Relaxed structures: Hf6Al2CN

Films of Hf6Al2CN with (110) faces were cut to different thicknesses. Each has the bulk's composition, and bare surfaces. Indices refer to the conventional cell of the ordered crystal (C2/m). The in-plane lattice was held at the bulk's, and all atoms relaxed.

The (110) surface of Hf6Al2CN (C2/m), 6.3 Å film, relaxed in PBEsol:
20
Lattice="8.8972 0.0001 0 -0.0172 5.8973 0 0 0 18.5386" pbc="T T F"
Al 2.206 3.774 6.73
Hf 4.875 5.026 6.669
Hf 8.503 5.058 6.738
C 4.468 0.885 7.694
Hf 6.674 1.388 7.701
N 8.885 0.871 7.761
Hf 2.246 0.491 7.913
Al 6.679 4.064 8.492
Hf 0.379 2.811 8.709
Hf 4.043 2.823 8.734
Hf 4.837 5.856 9.804
Hf 8.501 5.868 9.83
Al 2.201 4.614 10.047
Hf 6.651 2.29 10.626
Hf 2.223 1.393 10.837
N 0.012 1.911 10.777
C 4.429 1.897 10.844
Hf 0.377 3.62 11.801
Al 6.674 4.904 11.809
Hf 4.005 3.652 11.869

The (110) surface of Hf6Al2CN (C2/m), 9.5 Å film, relaxed in PBEsol:
30
Lattice="8.8972 0.0001 0 -0.0172 5.8973 0 0 0 21.7127" pbc="T T F"
Hf 4.904 5.007 6.667
Hf 8.487 5.022 6.746
Al 2.207 3.791 6.903
Hf 6.687 1.394 7.611
C 4.488 0.885 7.67
N 8.879 0.859 7.748
Hf 2.249 0.581 7.814
Al 6.681 4.045 8.536
Hf 0.338 2.774 8.815
Hf 4.093 2.799 8.823
Hf 4.838 5.877 9.726
Hf 8.5 5.892 9.764
Al 2.206 4.609 9.97
Hf 6.671 2.306 10.762
N 0 1.854 10.856
C 4.449 1.854 10.856
Hf 2.226 1.402 10.95
Al 6.674 4.997 11.743
Hf 0.38 3.713 11.949
Hf 4.042 3.728 11.987
Hf 4.804 0.909 12.889
Hf 8.559 0.934 12.898
Al 2.199 5.56 13.176
Hf 6.648 3.127 13.899
N 0.018 2.849 13.965
C 4.409 2.823 14.042
Hf 2.21 2.315 14.102
Al 6.673 5.815 14.81
Hf 0.393 4.583 14.967
Hf 3.977 4.598 15.046

The (110) surface of Hf6Al2CN (C2/m), 12.7 Å film, relaxed in PBEsol:
40
Lattice="8.8972 0.0001 0 -0.0172 5.8973 0 0 0 24.8868" pbc="T T F"
Hf 4.89 5 6.665
Hf 8.507 5.024 6.739
Al 2.201 3.772 6.855
Hf 6.691 1.39 7.625
C 4.479 0.888 7.653
N 8.893 0.861 7.744
Hf 2.252 0.531 7.883
Al 6.687 4.056 8.519
Hf 0.345 2.781 8.801
Hf 4.089 2.804 8.794
Hf 4.831 5.874 9.718
Hf 8.517 5.885 9.759
Al 2.206 4.582 10.059
Hf 6.678 2.293 10.704
C 4.455 1.863 10.846
Hf 2.229 1.405 10.911
N 0.001 1.854 10.861
Al 6.677 4.998 11.724
Hf 0.348 3.698 12.028
Hf 4.073 3.717 12.044
Hf 4.824 0.918 12.843
Hf 8.549 0.937 12.859
Al 2.203 5.535 13.163
N -0.001 2.781 14.026
C 4.443 2.772 14.041
Hf 6.668 3.23 13.975
Hf 2.219 2.343 14.183
Al 6.691 0.053 14.828
Hf 0.363 4.648 15.128
Hf 4.049 4.658 15.169
Hf 4.808 1.831 16.093
Hf 8.552 1.854 16.086
Al 2.21 0.58 16.368
Hf 6.645 4.105 17.004
N 0.005 3.774 17.142
C 4.418 3.747 17.233
Hf 2.206 3.245 17.262
Al 6.696 0.863 18.032
Hf 0.373 5.509 18.147
Hf 3.99 5.532 18.222

The (110) surface of Hf6Al2CN (C2/m), 12.7 Å film, relaxed in r2SCAN:
40
Lattice="8.9315 0.001 0 -0.0167 5.9376 0 0 0 24.8868" pbc="T T F"
Hf 4.922 5.06 6.61
Hf 8.526 5.082 6.683
Al 2.202 3.815 6.812
C 4.496 0.889 7.623
Hf 6.71 1.416 7.581
N 8.919 0.861 7.719
Hf 2.261 0.522 7.866
Al 6.714 4.076 8.475
Hf 0.349 2.81 8.769
Hf 4.094 2.826 8.766
Hf 4.856 5.917 9.701
Hf 8.545 5.924 9.734
Al 2.213 4.613 10.041
Hf 6.704 2.323 10.682
C 4.471 1.877 10.842
Hf 2.236 1.399 10.898
N -0.001 1.866 10.854
Al 6.705 5.035 11.725
Hf 0.353 3.726 12.02
Hf 4.082 3.742 12.034
Hf 4.85 0.926 12.853
Hf 8.579 0.942 12.867
Al 2.211 5.571 13.162
N 0.002 2.801 14.033
C 4.461 2.791 14.045
Hf 6.697 3.268 13.989
Hf 2.228 2.345 14.205
Al 6.719 0.055 14.845
Hf 0.37 4.681 15.152
Hf 4.059 4.688 15.185
Hf 4.838 1.842 16.121
Hf 8.583 1.858 16.117
Al 2.218 0.591 16.411
Hf 6.671 4.146 17.021
N 0.013 3.806 17.168
Hf 2.222 3.252 17.306
C 4.436 3.778 17.264
Al 6.73 0.853 18.075
Hf 0.39 5.523 18.204
Hf 3.993 5.545 18.277
